Relaxed structures: CaIrInSn

In CaIrInSn at 2 GPa, every Ir atom was replaced by Rh or Pt. Each began in the structure of CaIrInSn, and the atoms and the lattice relaxed at 2 GPa within its symmetry.

CaIrInSn (Cmc21), at 2 GPa, relaxed in OFR2 (VASP):
{"group": "Cmc2_1", "cell": {"a": 4.299, "b": 10.488, "c": 7.59}, "sites": [["Ca", "4a", 0, 0.0683, 0.0158], ["In", "4a", 0, 0.3608, 0.2142], ["Ir", "4a", 0, 0.2135, 0.5114], ["Sn", "4a", 0, 0.3513, 0.8124]]}

CaIrInSn (Cmc21), at 2 GPa, relaxed in r2SCAN+SOC (our DFT code):
{"group": "Cmc2_1", "cell": {"a": 4.327, "b": 10.58, "c": 7.613}, "sites": [["Ca", "4a", 0, 0.0681, 0.016], ["In", "4a", 0, 0.3599, 0.214], ["Ir", "4a", 0, 0.213, 0.5112], ["Sn", "4a", 0, 0.35, 0.8126]]}

CaIrInSn (Cmc21), at 2 GPa, relaxed in LDA (SIESTA):
{"group": "Cmc2_1", "cell": {"a": 4.295, "b": 10.312, "c": 7.504}, "sites": [["Ca", "4a", 0, 0.0718, 0.016], ["In", "4a", 0, 0.3629, 0.2154], ["Ir", "4a", 0, 0.2109, 0.5113], ["Sn", "4a", 0, 0.3544, 0.8111]]}

CaRhInSn (Cmc21), at 2 GPa, relaxed in r2SCAN (our DFT code):
{"group": "Cmc2_1", "cell": {"a": 4.364, "b": 10.514, "c": 7.546}, "sites": [["Ca", "4a", 0, 0.0664, 0.0161], ["In", "4a", 0, 0.3579, 0.2129], ["Rh", "4a", 0, 0.2119, 0.5115], ["Sn", "4a", 0, 0.3508, 0.8134]]}

CaRhInSn (Cmc21), at 2 GPa, relaxed in PBEsol (our DFT code):
{"group": "Cmc2_1", "cell": {"a": 4.32, "b": 10.412, "c": 7.52}, "sites": [["Ca", "4a", 0, 0.0671, 0.0161], ["In", "4a", 0, 0.3595, 0.2135], ["Rh", "4a", 0, 0.2122, 0.5113], ["Sn", "4a", 0, 0.3515, 0.8129]]}

CaRhInSn (Cmc21), at 2 GPa, relaxed in r2SCAN+SOC (our DFT code):
{"group": "Cmc2_1", "cell": {"a": 4.363, "b": 10.517, "c": 7.543}, "sites": [["Ca", "4a", 0, 0.0664, 0.0161], ["In", "4a", 0, 0.3579, 0.213], ["Rh", "4a", 0, 0.2119, 0.5115], ["Sn", "4a", 0, 0.3509, 0.8133]]}

CaPtInSn (Cmc21), at 2 GPa, relaxed in r2SCAN (our DFT code):
{"group": "Cmc2_1", "cell": {"a": 4.412, "b": 10.693, "c": 7.483}, "sites": [["Ca", "4a", 0, 0.0711, 0.0145], ["In", "4a", 0, 0.3632, 0.2153], ["Pt", "4a", 0, 0.211, 0.5123], ["Sn", "4a", 0, 0.3575, 0.8118]]}

CaPtInSn (Cmc21), at 2 GPa, relaxed in PBEsol (our DFT code):
{"group": "Cmc2_1", "cell": {"a": 4.384, "b": 10.597, "c": 7.438}, "sites": [["Ca", "4a", 0, 0.0718, 0.0148], ["In", "4a", 0, 0.3642, 0.2159], ["Pt", "4a", 0, 0.2105, 0.512], ["Sn", "4a", 0, 0.3581, 0.8113]]}

CaPtInSn (Cmc21), at 2 GPa, relaxed in OFR2 (VASP):
{"group": "Cmc2_1", "cell": {"a": 4.38, "b": 10.619, "c": 7.442}, "sites": [["Ca", "4a", 0, 0.0712, 0.0145], ["In", "4a", 0, 0.3642, 0.2157], ["Pt", "4a", 0, 0.2111, 0.5122], ["Sn", "4a", 0, 0.3583, 0.8115]]}

CaPtInSn (Cmc21), at 2 GPa, relaxed in r2SCAN+SOC (our DFT code):
{"group": "Cmc2_1", "cell": {"a": 4.409, "b": 10.694, "c": 7.468}, "sites": [["Ca", "4a", 0, 0.0713, 0.0146], ["In", "4a", 0, 0.3632, 0.2153], ["Pt", "4a", 0, 0.2107, 0.5121], ["Sn", "4a", 0, 0.3574, 0.8118]]}

CaPtInSn (Cmc21), at 2 GPa, relaxed in HSE06 (our DFT code):
{"group": "Cmc2_1", "cell": {"a": 4.458, "b": 10.652, "c": 7.426}, "sites": [["Ca", "4a", 0, 0.0721, 0.0151], ["In", "4a", 0, 0.3631, 0.215], ["Pt", "4a", 0, 0.2093, 0.5118], ["Sn", "4a", 0, 0.3563, 0.8121]]}

CaPtInSn (Cmc21), at 2 GPa, relaxed in LDA (SIESTA):
{"group": "Cmc2_1", "cell": {"a": 4.389, "b": 10.466, "c": 7.343}, "sites": [["Ca", "4a", 0, 0.075, 0.0147], ["In", "4a", 0, 0.3655, 0.2169], ["Pt", "4a", 0, 0.2075, 0.5121], ["Sn", "4a", 0, 0.3606, 0.8101]]}
